Relaxed structures: RbK2TeH

In RbK2TeH, every K atom was replaced by Na or Cs. Each began in the structure of RbK2TeH, and the atoms and the lattice relaxed within its symmetry.

RbK2TeH (P4/mmm), relaxed in LDA (ABINIT):
{"group": "P4/mmm", "cell": {"a": 5.222, "c": 5.323}, "sites": [["H", "1b", 0, 0, 0.5], ["K", "2e", 0, 0.5, 0.5], ["Rb", "1a", 0, 0, 0], ["Te", "1c", 0.5, 0.5, 0]]}

RbNa2TeH (P4/mmm), unstable to distortion according to a learned potential, relaxed in PBEsol (Quantum ESPRESSO):
{"group": "P4/mmm", "cell": {"a": 4.991, "c": 5.252}, "sites": [["H", "1b", 0, 0, 0.5], ["Na", "2e", 0, 0.5, 0.5], ["Rb", "1a", 0, 0, 0], ["Te", "1c", 0.5, 0.5, 0]]}

RbNa2TeH (P4/mmm), unstable to distortion according to a learned potential, relaxed in r2SCAN (VASP):
{"group": "P4/mmm", "cell": {"a": 5.049, "c": 5.289}, "sites": [["H", "1b", 0, 0, 0.5], ["Na", "2e", 0, 0.5, 0.5], ["Rb", "1a", 0, 0, 0], ["Te", "1c", 0.5, 0.5, 0]]}

RbNa2TeH (P4/mmm), unstable to distortion according to a learned potential, relaxed in LDA (ABINIT):
{"group": "P4/mmm", "cell": {"a": 4.903, "c": 5.163}, "sites": [["H", "1b", 0, 0, 0.5], ["Na", "2e", 0, 0.5, 0.5], ["Rb", "1a", 0, 0, 0], ["Te", "1c", 0.5, 0.5, 0]]}

RbCs2TeH (P4/mmm), unstable to distortion according to a learned potential, relaxed in PBEsol (Quantum ESPRESSO):
{"group": "P4/mmm", "cell": {"a": 5.764, "c": 5.611}, "sites": [["Cs", "2e", 0, 0.5, 0.5], ["H", "1b", 0, 0, 0.5], ["Rb", "1a", 0, 0, 0], ["Te", "1c", 0.5, 0.5, 0]]}

RbCs2TeH (P4/mmm), unstable to distortion according to a learned potential, relaxed in r2SCAN (VASP):
{"group": "P4/mmm", "cell": {"a": 5.878, "c": 5.723}, "sites": [["Cs", "2e", 0, 0.5, 0.5], ["H", "1b", 0, 0, 0.5], ["Rb", "1a", 0, 0, 0], ["Te", "1c", 0.5, 0.5, 0]]}

RbCs2TeH (P4/mmm), unstable to distortion according to a learned potential, relaxed in LDA (ABINIT):
{"group": "P4/mmm", "cell": {"a": 5.634, "c": 5.492}, "sites": [["Cs", "2e", 0, 0.5, 0.5], ["H", "1b", 0, 0, 0.5], ["Rb", "1a", 0, 0, 0], ["Te", "1c", 0.5, 0.5, 0]]}
